Relaxed structures: Si5C3Ge2

The amount of Ga in Si5C3Ge2 was varied, by putting it in place of one Si atom (site 5 of 5) in cells of 30, 20 and 10 atoms. In each cell the atoms and the lattice relaxed.

Ga substituting for Si (site 5 of 5) in Si5C3Ge2 (Cm), 6.67% Ga, relaxed in r2SCAN (VASP) (doubtful):
30
Lattice="-5.8315 -4.8361 0.0069 -5.8315 4.8361 0.0069 4.2492 0 -7.3357" pbc="T T T"
Si -1.235 -3.234 -6.32
Si -1.287 0 -6.315
Si -1.235 3.234 -6.32
Ge -4.787 -1.653 -5.744
Ge 0.988 0 -5.735
Ge -4.787 1.653 -5.744
C -1.974 -3.235 -4.539
C -2.02 0 -4.534
C -1.974 3.235 -4.539
Si -4.028 0 -4.3
Si -4.006 -3.246 -4.25
Si -4.006 3.246 -4.25
Si -1.387 -1.613 -3.631
Si -7.201 0 -3.615
Si -1.387 1.613 -3.631
C -5.437 -3.23 -2.827
C -5.416 0 -2.848
C -5.437 3.23 -2.827
Si -5.109 -1.618 -1.803
Si 0.742 0 -1.789
Si -5.109 1.618 -1.803
Ge -2.762 -1.598 -1.742
Ge -8.549 0 -1.683
Ge -2.762 1.598 -1.742
Si -7.72 -1.661 -0.275
Si -7.72 1.661 -0.275
Ga -1.865 0 -0.224
C -5.866 -1.619 -0.016
C -11.565 0 0.012
C -5.866 1.619 -0.016

Ga substituting for Si (site 5 of 5) in Si5C3Ge2 (Cm), 6.67% Ga, relaxed in PBEsol (GPAW):
30
Lattice="-5.9574 -4.6789 0.0735 -5.9574 4.6789 0.0735 4.4246 0 -7.4112" pbc="T T T"
C -7.381 0 -7.258
Si -1.165 -3.111 -6.322
Si -1.292 0 -6.349
Si -1.165 3.111 -6.322
Ge 1.022 0 -5.756
Ge -4.805 -1.705 -5.697
Ge -4.805 1.705 -5.697
C -1.907 -3.132 -4.572
C -1.998 0 -4.582
C -1.907 3.132 -4.572
Si -4.019 0 -4.207
Si -3.924 -3.2 -4.017
Si -3.924 3.2 -4.017
Si -1.333 -1.553 -3.669
Si -1.333 1.553 -3.669
Si -7.26 0 -3.57
C -5.576 -3.138 -2.759
C -5.522 0 -2.807
C -5.576 3.138 -2.759
Ge -2.872 -1.493 -1.848
Si 0.731 0 -1.772
Ge -2.872 1.493 -1.848
Si -5.255 -1.566 -1.741
Ge -8.766 0 -1.669
Si -5.255 1.566 -1.741
Si -7.892 -1.67 -0.195
Si -7.892 1.67 -0.195
Ga -1.892 0 -0.133
C -6.024 -1.572 0.024
C -6.024 1.572 0.024

Ga substituting for Si (site 5 of 5) in Si5C3Ge2 (Cm), 10% Ga, relaxed in r2SCAN (VASP) (doubtful):
20
Lattice="5.8467 -1.5993 -0.0016 -0.0019 -6.4042 -0.0002 -1.5928 1.6004 -7.3621" pbc="T T T"
Si -1.243 -0.011 -6.362
Si -1.265 -3.193 -6.332
Ge 1.038 0 -5.772
Ge 1.004 -3.201 -5.747
C 3.87 -1.6 -4.59
C 3.83 -4.802 -4.546
Si 1.814 -4.8 -4.288
Si 1.827 -1.605 -4.27
Si 4.459 -6.413 -3.652
Si 4.456 -3.191 -3.656
C 0.405 -4.807 -2.85
C 0.371 -1.599 -2.853
Ge 3.077 -6.442 -1.753
Si 0.722 -3.195 -1.805
Ge 3.077 -3.158 -1.767
Si 0.717 -0.008 -1.814
Ga 3.954 -4.792 -0.251
Si 3.972 -1.604 -0.257
C 0.074 -3.206 -0.01
C 5.827 -1.598 -0.021

Ga substituting for Si (site 5 of 5) in Si5C3Ge2 (Cm), 10% Ga, relaxed in PBEsol (GPAW):
20
Lattice="5.9681 -1.5536 -0.0641 0.0021 -6.2067 0.0001 -1.5478 1.5523 -7.3682" pbc="T T T"
Si -1.222 -0.006 -6.378
Si -1.219 -3.095 -6.334
Ge 1.098 -0.025 -5.834
Ge 1.1 -3.078 -5.727
C 4.042 -1.546 -4.689
C 3.993 -4.663 -4.637
Si 1.985 -4.719 -4.19
Si 2.02 -1.49 -4.108
Si 4.663 -6.221 -3.741
Si 4.617 -3.092 -3.745
C 0.43 -4.662 -2.862
C 0.357 -1.546 -2.858
Ge 3.1 -6.263 -1.919
Ge 3.109 -3.049 -1.893
Si 0.718 -3.093 -1.81
Si 0.698 -0.011 -1.799
Ga 4.018 -4.674 -0.278
Si 4.062 -1.535 -0.309
C 5.929 -1.544 -0.094
C 0.061 -3.114 -0.033

Ga substituting for Si (site 5 of 5) in Si5C3Ge2 (Cm), 20% Ga, relaxed in r2SCAN (VASP) (doubtful):
10
Lattice="0 -3.1073 0 5.9578 1.5536 -0.0345 1.5821 1.5536 7.415" pbc="T T T"
Si 0.355 -1.554 1.019
Ge 2.66 -1.554 1.609
C 5.563 0 2.749
Si 3.525 0 3.239
Si 6.156 1.554 3.686
C 1.936 0 4.547
Ge 4.657 1.554 5.516
Si 2.286 -1.554 5.6
Ga 5.627 0 7.131
C 1.651 1.554 7.394

Ga substituting for Si (site 5 of 5) in Si5C3Ge2 (Cm), 20% Ga, relaxed in PBEsol (GPAW):
10
Lattice="0 -3.0924 0 5.9934 1.5462 -0.0539 1.5673 1.5462 7.4102" pbc="T T T"
Si 0.353 -1.546 1.018
Ge 2.667 -1.546 1.634
C 5.588 0 2.715
Si 3.577 0 3.285
Si 6.207 1.546 3.639
C 1.926 0 4.534
Ge 4.644 1.546 5.45
Si 2.256 -1.546 5.592
Ga 5.622 0 7.129
C 1.645 1.546 7.384
